Relaxed structures: La5Ru3Ga2

In La5Ru3Ga2, one Ga atom in 8 was replaced by Al, In or Pb. All runs used one cell of 40 atoms, in which the atoms and the lattice relaxed.

Al substituting for Ga in La5Ru3Ga2 (I213), 1 in 8, relaxed in r2SCAN:
{"group": "R3", "cell": {"a": 14.007, "c": 17.179}, "sites": [["Al", "3a", 0, 0, 0.4597], ["Ga", "3a", 0, 0, 0.9583], ["Ga", "9b", 0.0274, 0.4728, 0.5135], ["Ga", "9b", 0.0283, 0.4733, 0.014], ["La", "3a", 0, 0, 0.1452], ["La", "3a", 0, 0, 0.6468], ["La", "9b", 0.0269, 0.7634, 0.118], ["La", "9b", 0.0272, 0.7648, 0.6181], ["La", "9b", 0.1203, 0.434, 0.1865], ["La", "9b", 0.1221, 0.4362, 0.6856], ["La", "9b", 0.1858, 0.1214, 0.8143], ["La", "9b", 0.1871, 0.123, 0.3136], ["Ru", "9b", 0.0394, 0.2097, 0.7105], ["Ru", "9b", 0.0409, 0.2105, 0.2093], ["Ru", "9b", 0.042, 0.8374, 0.4564], ["Ru", "9b", 0.0433, 0.836, 0.9568]]}

Al substituting for Ga in La5Ru3Ga2 (I213), 1 in 8, relaxed in PBEsol:
{"group": "R3", "cell": {"a": 13.824, "c": 16.956}, "sites": [["Al", "3a", 0, 0, 0.4583], ["Ga", "3a", 0, 0, 0.9568], ["Ga", "9b", 0.0283, 0.4716, 0.514], ["Ga", "9b", 0.0293, 0.4725, 0.0145], ["La", "3a", 0, 0, 0.1438], ["La", "3a", 0, 0, 0.646], ["La", "9b", 0.0254, 0.7627, 0.1183], ["La", "9b", 0.0256, 0.7639, 0.6183], ["La", "9b", 0.1203, 0.4343, 0.1864], ["La", "9b", 0.1219, 0.436, 0.6856], ["La", "9b", 0.1858, 0.1217, 0.8143], ["La", "9b", 0.1873, 0.1231, 0.3133], ["Ru", "9b", 0.0402, 0.209, 0.7096], ["Ru", "9b", 0.0411, 0.8354, 0.4574], ["Ru", "9b", 0.0417, 0.2094, 0.2088], ["Ru", "9b", 0.0425, 0.8345, 0.9576]]}

Al substituting for Ga in La5Ru3Ga2 (I213), 1 in 8, relaxed in HSE06:
{"group": "R3", "cell": {"a": 13.996, "c": 17.17}, "sites": [["Al", "3a", 0, 0, 0.4589], ["Ga", "3a", 0, 0, 0.9573], ["Ga", "9b", 0.0275, 0.4725, 0.5137], ["Ga", "9b", 0.029, 0.4723, 0.0143], ["La", "3a", 0, 0, 0.1435], ["La", "3a", 0, 0, 0.6447], ["La", "9b", 0.0246, 0.7619, 0.1186], ["La", "9b", 0.0248, 0.7633, 0.6189], ["La", "9b", 0.122, 0.4346, 0.1873], ["La", "9b", 0.1235, 0.4376, 0.6864], ["La", "9b", 0.1869, 0.1227, 0.8134], ["La", "9b", 0.187, 0.1239, 0.3133], ["Ru", "9b", 0.0394, 0.2101, 0.711], ["Ru", "9b", 0.0406, 0.2109, 0.2095], ["Ru", "9b", 0.0426, 0.8388, 0.456], ["Ru", "9b", 0.0432, 0.8361, 0.9562]]}

In substituting for Ga in La5Ru3Ga2 (I213), 1 in 8, relaxed in r2SCAN:
{"group": "R3", "cell": {"a": 14.054, "c": 17.193}, "sites": [["Ga", "3a", 0, 0, 0.9606], ["Ga", "9b", 0.0267, 0.4716, 0.0133], ["Ga", "9b", 0.0293, 0.4743, 0.5138], ["In", "3a", 0, 0, 0.4607], ["La", "3a", 0, 0, 0.1469], ["La", "3a", 0, 0, 0.6525], ["La", "9b", 0.0265, 0.7619, 0.1174], ["La", "9b", 0.0267, 0.7636, 0.6184], ["La", "9b", 0.1168, 0.4315, 0.1864], ["La", "9b", 0.1229, 0.4359, 0.687], ["La", "9b", 0.1864, 0.122, 0.8155], ["La", "9b", 0.1889, 0.1246, 0.3128], ["Ru", "9b", 0.0369, 0.2085, 0.2104], ["Ru", "9b", 0.0416, 0.8364, 0.9558], ["Ru", "9b", 0.0419, 0.2116, 0.7086], ["Ru", "9b", 0.0419, 0.8242, 0.4536]]}

In substituting for Ga in La5Ru3Ga2 (I213), 1 in 8, relaxed in PBEsol:
{"group": "R3", "cell": {"a": 13.876, "c": 16.947}, "sites": [["Ga", "3a", 0, 0, 0.9585], ["Ga", "9b", 0.0281, 0.4705, 0.0138], ["Ga", "9b", 0.0304, 0.4733, 0.5143], ["In", "3a", 0, 0, 0.4587], ["La", "3a", 0, 0, 0.146], ["La", "3a", 0, 0, 0.6515], ["La", "9b", 0.0255, 0.7622, 0.1179], ["La", "9b", 0.0259, 0.7632, 0.6187], ["La", "9b", 0.1175, 0.4323, 0.1865], ["La", "9b", 0.1234, 0.4367, 0.6868], ["La", "9b", 0.1865, 0.1222, 0.815], ["La", "9b", 0.1891, 0.1255, 0.3124], ["Ru", "9b", 0.0378, 0.2074, 0.2092], ["Ru", "9b", 0.0409, 0.8345, 0.9573], ["Ru", "9b", 0.0417, 0.2103, 0.7079], ["Ru", "9b", 0.042, 0.8241, 0.4551]]}

In substituting for Ga in La5Ru3Ga2 (I213), 1 in 8, relaxed in HSE06:
{"group": "R3", "cell": {"a": 14.066, "c": 17.147}, "sites": [["Ga", "3a", 0, 0, 0.9599], ["Ga", "9b", 0.0271, 0.4708, 0.014], ["Ga", "9b", 0.0306, 0.4748, 0.5146], ["In", "3a", 0, 0, 0.4586], ["La", "3a", 0, 0, 0.1454], ["La", "3a", 0, 0, 0.6494], ["La", "9b", 0.0237, 0.762, 0.1178], ["La", "9b", 0.024, 0.7634, 0.618], ["La", "9b", 0.1183, 0.4319, 0.1873], ["La", "9b", 0.1239, 0.4361, 0.6882], ["La", "9b", 0.1876, 0.1242, 0.8141], ["La", "9b", 0.19, 0.1276, 0.3124], ["Ru", "9b", 0.0358, 0.2097, 0.211], ["Ru", "9b", 0.0413, 0.211, 0.7092], ["Ru", "9b", 0.0417, 0.8377, 0.9559], ["Ru", "9b", 0.0418, 0.8254, 0.4531]]}

Pb substituting for Ga in La5Ru3Ga2 (I213), 1 in 8, relaxed in r2SCAN:
{"group": "R3", "cell": {"a": 14.085, "c": 17.171}, "sites": [["Ga", "3a", 0, 0, 0.9613], ["Ga", "9b", 0.0264, 0.4713, 0.014], ["Ga", "9b", 0.0299, 0.4739, 0.5141], ["La", "3a", 0, 0, 0.146], ["La", "3a", 0, 0, 0.6536], ["La", "9b", 0.025, 0.762, 0.1169], ["La", "9b", 0.0257, 0.7625, 0.6176], ["La", "9b", 0.1166, 0.4301, 0.1867], ["La", "9b", 0.1222, 0.4347, 0.6874], ["La", "9b", 0.1861, 0.1228, 0.8159], ["La", "9b", 0.1881, 0.124, 0.3126], ["Pb", "3a", 0, 0, 0.4586], ["Ru", "9b", 0.0364, 0.2076, 0.2113], ["Ru", "9b", 0.0413, 0.837, 0.9548], ["Ru", "9b", 0.0422, 0.2128, 0.7079], ["Ru", "9b", 0.0429, 0.8219, 0.4542]]}

Pb substituting for Ga in La5Ru3Ga2 (I213), 1 in 8, relaxed in PBEsol:
{"group": "R3", "cell": {"a": 13.904, "c": 16.931}, "sites": [["Ga", "3a", 0, 0, 0.9594], ["Ga", "9b", 0.0279, 0.4708, 0.0141], ["Ga", "9b", 0.0306, 0.4732, 0.5141], ["La", "3a", 0, 0, 0.1454], ["La", "3a", 0, 0, 0.653], ["La", "9b", 0.0248, 0.7628, 0.1178], ["La", "9b", 0.0252, 0.7621, 0.6185], ["La", "9b", 0.1171, 0.4313, 0.1868], ["La", "9b", 0.1227, 0.4359, 0.6868], ["La", "9b", 0.186, 0.1223, 0.8155], ["La", "9b", 0.1885, 0.1248, 0.3124], ["Pb", "3a", 0, 0, 0.4571], ["Ru", "9b", 0.0368, 0.2061, 0.2098], ["Ru", "9b", 0.0408, 0.8351, 0.9564], ["Ru", "9b", 0.0417, 0.211, 0.707], ["Ru", "9b", 0.0434, 0.8224, 0.4558]]}

Pb substituting for Ga in La5Ru3Ga2 (I213), 1 in 8, relaxed in HSE06:
{"group": "R3", "cell": {"a": 14.077, "c": 17.159}, "sites": [["Ga", "3a", 0, 0, 0.9609], ["Ga", "9b", 0.0272, 0.4703, 0.0148], ["Ga", "9b", 0.0307, 0.4747, 0.5148], ["La", "3a", 0, 0, 0.1448], ["La", "3a", 0, 0, 0.65], ["La", "9b", 0.0233, 0.7619, 0.117], ["La", "9b", 0.0242, 0.7623, 0.6175], ["La", "9b", 0.118, 0.4302, 0.1873], ["La", "9b", 0.1231, 0.4351, 0.6879], ["La", "9b", 0.1874, 0.124, 0.8143], ["La", "9b", 0.1885, 0.126, 0.3124], ["Pb", "3a", 0, 0, 0.4558], ["Ru", "9b", 0.0361, 0.2096, 0.2116], ["Ru", "9b", 0.0414, 0.838, 0.9556], ["Ru", "9b", 0.042, 0.2114, 0.7088], ["Ru", "9b", 0.0424, 0.823, 0.4543]]}
